Relaxed structures: Hf2SnS3Se3

In Hf2SnS3Se3, every Sn atom was replaced by V, W or Pt. Each began in the structure of Hf2SnS3Se3, and the atoms and the lattice relaxed within its symmetry.

Hf2SnS3Se3 (P3m1), relaxed in rVV10 (our DFT code):
{"group": "P3m1", "cell": {"a": 3.755, "c": 18.061}, "sites": [["Hf", "1a", 0, 0, 0.323], ["Hf", "1a", 0, 0, 0.6697], ["S", "1b", "1/3", "2/3", 0.085], ["S", "1c", "2/3", "1/3", 0.2463], ["S", "1c", "2/3", "1/3", 0.9205], ["Se", "1b", "1/3", "2/3", 0.4133], ["Se", "1b", "1/3", "2/3", 0.7586], ["Se", "1c", "2/3", "1/3", 0.5809], ["Sn", "1a", 0, 0, 0.0028]]}

Hf2SnS3Se3 (P3m1), relaxed in vdW-DF3-opt2 (Quantum ESPRESSO):
{"group": "P3m1", "cell": {"a": 3.703, "c": 17.993}, "sites": [["Hf", "1a", 0, 0, 0.3235], ["Hf", "1a", 0, 0, 0.6696], ["S", "1b", "1/3", "2/3", 0.0848], ["S", "1c", "2/3", "1/3", 0.2462], ["S", "1c", "2/3", "1/3", 0.9205], ["Se", "1b", "1/3", "2/3", 0.4135], ["Se", "1b", "1/3", "2/3", 0.7583], ["Se", "1c", "2/3", "1/3", 0.5809], ["Sn", "1a", 0, 0, 0.0027]]}

Hf2VS3Se3 (P3m1), spin-polarized, unstable to distortion according to a learned potential, relaxed in rVV10 (our DFT code):
{"group": "P3m1", "cell": {"a": 3.638, "c": 17.72}, "sites": [["Hf", "1a", 0, 0, 0.3172], ["Hf", "1a", 0, 0, 0.6756], ["S", "1b", "1/3", "2/3", 0.0754], ["S", "1c", "2/3", "1/3", 0.2362], ["S", "1c", "2/3", "1/3", 0.9297], ["Se", "1b", "1/3", "2/3", 0.4121], ["Se", "1b", "1/3", "2/3", 0.7689], ["Se", "1c", "2/3", "1/3", 0.582], ["V", "1a", 0, 0, 0.0029]]}

Hf2VS3Se3 (P3m1), spin-polarized, unstable to distortion according to a learned potential, relaxed in r2SCAN+rVV10 (our DFT code):
{"group": "P3m1", "cell": {"a": 3.604, "c": 17.697}, "sites": [["Hf", "1a", 0, 0, 0.3178], ["Hf", "1a", 0, 0, 0.6757], ["S", "1b", "1/3", "2/3", 0.0742], ["S", "1c", "2/3", "1/3", 0.2375], ["S", "1c", "2/3", "1/3", 0.9305], ["Se", "1b", "1/3", "2/3", 0.4107], ["Se", "1b", "1/3", "2/3", 0.7672], ["Se", "1c", "2/3", "1/3", 0.5839], ["V", "1a", 0, 0, 0.0026]]}

Hf2WS3Se3 (P3m1), unstable to distortion according to a learned potential, relaxed in r2SCAN+rVV10 (our DFT code):
{"group": "P3m1", "cell": {"a": 3.572, "c": 18.01}, "sites": [["Hf", "1a", 0, 0, 0.3199], ["Hf", "1a", 0, 0, 0.6733], ["S", "1b", "1/3", "2/3", 0.0788], ["S", "1c", "2/3", "1/3", 0.2399], ["S", "1c", "2/3", "1/3", 0.9269], ["Se", "1b", "1/3", "2/3", 0.4118], ["Se", "1b", "1/3", "2/3", 0.764], ["Se", "1c", "2/3", "1/3", 0.5826], ["W", "1a", 0, 0, 0.0028]]}

Hf2PtS3Se3 (P3m1), relaxed in vdW-DF3-opt2 (Quantum ESPRESSO):
{"group": "P3m1", "cell": {"a": 3.657, "c": 17.182}, "sites": [["Hf", "1a", 0, 0, 0.3144], ["Hf", "1a", 0, 0, 0.6789], ["Pt", "1a", 0, 0, 0.0023], ["S", "1b", "1/3", "2/3", 0.0711], ["S", "1c", "2/3", "1/3", 0.2321], ["S", "1c", "2/3", "1/3", 0.9336], ["Se", "1b", "1/3", "2/3", 0.4098], ["Se", "1b", "1/3", "2/3", 0.773], ["Se", "1c", "2/3", "1/3", 0.5848]]}

Hf2PtS3Se3 (P3m1), relaxed in r2SCAN+rVV10 (our DFT code):
{"group": "P3m1", "cell": {"a": 3.655, "c": 17.403}, "sites": [["Hf", "1a", 0, 0, 0.3155], ["Hf", "1a", 0, 0, 0.6779], ["Pt", "1a", 0, 0, 0.0024], ["S", "1b", "1/3", "2/3", 0.0698], ["S", "1c", "2/3", "1/3", 0.2348], ["S", "1c", "2/3", "1/3", 0.9351], ["Se", "1b", "1/3", "2/3", 0.4086], ["Se", "1b", "1/3", "2/3", 0.7698], ["Se", "1c", "2/3", "1/3", 0.586]]}

Hf2VS3Se3 (P3m1), held on the lattice of Hf2SnS3Se3, spin-polarized, relaxed in rVV10 (our DFT code):
{"group": "P3m1", "cell": {"a": 3.756, "c": 18.059}, "sites": [["Hf", "1a", 0, 0, 0.3165], ["Hf", "1a", 0, 0, 0.6768], ["S", "1b", "1/3", "2/3", 0.0697], ["S", "1c", "2/3", "1/3", 0.2396], ["S", "1c", "2/3", "1/3", 0.9342], ["Se", "1b", "1/3", "2/3", 0.4073], ["Se", "1b", "1/3", "2/3", 0.766], ["Se", "1c", "2/3", "1/3", 0.5874], ["V", "1a", 0, 0, 0.0024]]}

Hf2VS3Se3 (P3m1), held on the lattice of Hf2SnS3Se3, spin-polarized, relaxed in r2SCAN+rVV10 (our DFT code):
{"group": "P3m1", "cell": {"a": 3.702, "c": 18.179}, "sites": [["Hf", "1a", 0, 0, 0.3166], ["Hf", "1a", 0, 0, 0.6774], ["S", "1b", "1/3", "2/3", 0.0683], ["S", "1c", "2/3", "1/3", 0.2405], ["S", "1c", "2/3", "1/3", 0.9352], ["Se", "1b", "1/3", "2/3", 0.4052], ["Se", "1b", "1/3", "2/3", 0.7647], ["Se", "1c", "2/3", "1/3", 0.5901], ["V", "1a", 0, 0, 0.002]]}
